Relaxed structures: In6P4AsSb

The amount of Se in In6P4AsSb was varied, by putting it in place of one P atom (site 1 of 4) in cells of 24 and 12 atoms. In each cell the atoms and the lattice relaxed.

In6P4AsSb (Cm), relaxed in r2SCAN (VASP):
{"group": "Cm", "cell": {"a": 22.21, "b": 4.276, "c": 7.411, "beta": 109.43}, "sites": [["As", "2a", 0.3727, 0.5, 0.8747], ["In", "2a", 0.1673, 0, 0.4995], ["In", "2a", 0.175, 0.5, 0.0097], ["In", "2a", 0.3303, 0, 0.9995], ["In", "2a", 0.3338, 0.5, 0.4954], ["In", "2a", 0.4961, 0, 0.4779], ["In", "2a", 0.4974, 0.5, 0.0191], ["P", "2a", 0.0425, 0, 0.3802], ["P", "2a", 0.2091, 0, 0.8729], ["P", "2a", 0.2101, 0.5, 0.3794], ["P", "2a", 0.3728, 0, 0.368], ["Sb", "2a", 0.0428, 0.5, 0.8737]]}

Se substituting for P (site 1 of 4) in In6P4AsSb (Cm), 12.5% Se, relaxed in r2SCAN (VASP):
24
Lattice="-0.0012 8.6576 0.0002 2.5057 -4.3293 -7.0308 -11.1854 2.166 0.0311" pbc="T T T"
In -4.846 0.001 -7.002
In -4.882 4.328 -6.863
Sb 1.236 -2.166 -6.17
As -6.148 -2.142 -6.149
P -2.468 -0.001 -6.12
As -6.149 2.142 -6.146
Sb 1.214 2.167 -6.141
P -2.462 4.33 -6.119
In -2.511 0.005 -3.504
In -6.152 2.29 -3.5
In -2.485 4.324 -3.49
In -6.144 6.367 -3.503
In 1.12 6.498 -3.4
In -9.909 4.328 -3.33
P -0.017 0.023 -2.661
P -3.726 2.169 -2.654
P 0 4.308 -2.656
P -3.717 6.489 -2.653
P -7.431 4.332 -2.558
Se -7.41 8.654 -2.577
In -11.099 2.149 -0.095
In -3.912 2.171 -0.064
In -11.101 6.513 -0.09
In -3.918 6.488 -0.065

Se substituting for P (site 1 of 4) in In6P4AsSb (Cm), 12.5% Se, relaxed in PBE (VASP):
24
Lattice="-0.001 8.7428 0.0003 2.5316 -4.3719 -7.107 -11.3058 2.1869 0.0299" pbc="T T T"
In -4.893 0 -7.08
In -4.931 4.372 -6.938
As -6.218 -2.162 -6.216
Sb 1.25 -2.187 -6.241
P -2.493 -0.001 -6.186
As -6.218 2.162 -6.215
Sb 1.225 2.187 -6.206
P -2.487 4.373 -6.184
In -2.541 0.005 -3.543
In -6.216 2.312 -3.537
In -2.517 4.366 -3.528
In -6.208 6.429 -3.538
In -10.013 4.37 -3.366
In 1.129 6.562 -3.441
P -0.021 0.024 -2.693
P -3.766 2.19 -2.678
P -0.004 4.349 -2.689
P -3.756 6.553 -2.678
P -7.51 4.373 -2.584
Se -7.493 8.74 -2.605
In -11.222 2.166 -0.104
In -3.951 2.192 -0.063
In -11.223 6.58 -0.099
In -3.958 6.552 -0.064

Se substituting for P (site 1 of 4) in In6P4AsSb (Cm), 25% Se, relaxed in r2SCAN (VASP):
12
Lattice="0 4.355 0 -2.528 0 7.0725 11.324 -2.1775 -0.0183" pbc="T T T"
In 3.876 2.177 0.119
As 2.554 0 0.828
Sb 10.021 0 0.858
P 6.294 2.177 0.898
In 2.649 0 3.481
In 6.278 2.177 3.54
In 9.924 0 3.644
P 5.054 0 4.389
Se 1.269 2.177 4.448
P 8.767 2.177 4.398
In -2.453 0 6.957
In 4.837 0 6.988

Se substituting for P (site 1 of 4) in In6P4AsSb (Cm), 25% Se, relaxed in PBE (VASP):
12
Lattice="0 4.4033 0 -2.5504 0 7.1532 11.4419 -2.2016 -0.0122" pbc="T T T"
In 3.925 2.202 0.127
As 2.579 0 0.838
Sb 10.129 0 0.867
P 6.366 2.202 0.915
In 2.682 0 3.524
In 6.34 2.202 3.586
In 10.025 0 3.683
P 5.108 0 4.45
Se 1.282 2.202 4.504
P 8.858 2.202 4.451
In -2.479 0 7.028
In 4.893 0 7.077
